Relaxed structures: LiBr

In LiBr, a fraction x of the Br atoms was replaced by I. Every composition used one cell of 8 atoms with 4 of these sites, and the atoms and the lattice relaxed.

LiBr (Fm-3m), relaxed in LDA (Quantum ESPRESSO):
{"group": "Fm-3m", "cell": {"a": 5.309}, "sites": [["Br", "4b", 0, 0, 0.5], ["Li", "4a", 0, 0, 0]]}

Li4IBr3 (Pm-3m), relaxed in PBEsol (VASP):
{"group": "Pm-3m", "cell": {"a": 5.556}, "sites": [["Br", "3d", 0, 0, 0.5], ["I", "1b", 0.5, 0.5, 0.5], ["Li", "1a", 0, 0, 0], ["Li", "3c", 0, 0.5, 0.5]]}

Li4IBr3 (Pm-3m), relaxed in LDA (Quantum ESPRESSO):
{"group": "Pm-3m", "cell": {"a": 5.456}, "sites": [["Br", "3d", 0, 0, 0.5], ["I", "1b", 0.5, 0.5, 0.5], ["Li", "1a", 0, 0, 0], ["Li", "3c", 0, 0.5, 0.5]]}

Li2IBr (P4/mmm), relaxed in PBEsol (VASP):
{"group": "P4/mmm", "cell": {"a": 4.028, "c": 5.662}, "sites": [["Br", "1c", 0.5, 0.5, 0], ["I", "1b", 0, 0, 0.5], ["Li", "1a", 0, 0, 0], ["Li", "1d", 0.5, 0.5, 0.5]]}

Li2IBr (P4/mmm), relaxed in LDA (Quantum ESPRESSO):
{"group": "P4/mmm", "cell": {"a": 3.958, "c": 5.561}, "sites": [["Br", "1c", 0.5, 0.5, 0], ["I", "1b", 0, 0, 0.5], ["Li", "1a", 0, 0, 0], ["Li", "1d", 0.5, 0.5, 0.5]]}

Li4I3Br (Pm-3m), unstable to distortion according to a learned potential, relaxed in PBEsol (VASP):
{"group": "Pm-3m", "cell": {"a": 5.801}, "sites": [["Br", "1a", 0, 0, 0], ["I", "3c", 0, 0.5, 0.5], ["Li", "1b", 0.5, 0.5, 0.5], ["Li", "3d", 0, 0, 0.5]]}

Li4I3Br (Pm-3m), unstable to distortion according to a learned potential, relaxed in LDA (Quantum ESPRESSO):
{"group": "Pm-3m", "cell": {"a": 5.701}, "sites": [["Br", "1a", 0, 0, 0], ["I", "3c", 0, 0.5, 0.5], ["Li", "1b", 0.5, 0.5, 0.5], ["Li", "3d", 0, 0, 0.5]]}
